Relaxed structures: BaSrHg4

In BaSrHg4, a fraction x of the Hg atoms was replaced by Cd. Every composition used one cell of 6 atoms with 4 of these sites, and the atoms and the lattice relaxed.

BaSrHg4 (F-43m), relaxed in r2SCAN (VASP):
{"group": "F-43m", "cell": {"a": 8.874}, "sites": [["Ba", "4a", 0, 0, 0], ["Hg", "16e", 0.1247, 0.1247, 0.6247], ["Sr", "4c", 0.25, 0.25, 0.25]]}

BaSrHg4 (F-43m), relaxed in PBEsol (GPAW):
{"group": "F-43m", "cell": {"a": 8.754}, "sites": [["Ba", "4a", 0, 0, 0], ["Hg", "16e", 0.1248, 0.1248, 0.6248], ["Sr", "4c", 0.25, 0.25, 0.25]]}

BaSrCdHg3 (R3m), relaxed in PBEsol (GPAW):
{"group": "R3m", "cell": {"a": 6.261, "c": 14.712}, "sites": [["Ba", "3a", 0, 0, 0.9991], ["Cd", "3a", 0, 0, 0.3757], ["Hg", "9b", 0.1669, 0.3338, 0.2088], ["Sr", "3a", 0, 0, 0.7487]]}

BaSrCd2Hg2 (Imm2), relaxed in PBEsol (GPAW):
{"group": "Imm2", "cell": {"a": 6.035, "b": 6.33, "c": 8.677}, "sites": [["Ba", "2a", 0, 0, 0.0021], ["Cd", "4c", 0.2498, 0.5, 0.1236], ["Hg", "4d", 0, 0.2501, 0.3749], ["Sr", "2b", 0, 0.5, 0.7509]]}

BaSrCd3Hg (R3m), relaxed in PBEsol (GPAW):
{"group": "R3m", "cell": {"a": 6.104, "c": 15.38}, "sites": [["Ba", "3a", 0, 0, 0.001], ["Cd", "9b", 0.1668, 0.3335, 0.208], ["Hg", "3a", 0, 0, 0.375], ["Sr", "3a", 0, 0, 0.7501]]}

BaSrCd4 (F-43m), relaxed in r2SCAN (VASP):
{"group": "F-43m", "cell": {"a": 8.876}, "sites": [["Ba", "4a", 0, 0, 0], ["Cd", "16e", 0.1249, 0.1249, 0.6249], ["Sr", "4c", 0.25, 0.25, 0.25]]}

BaSrCd4 (F-43m), relaxed in PBEsol (GPAW):
{"group": "F-43m", "cell": {"a": 8.717}, "sites": [["Ba", "4a", 0, 0, 0], ["Cd", "16e", 0.125, 0.125, 0.625], ["Sr", "4c", 0.25, 0.25, 0.25]]}
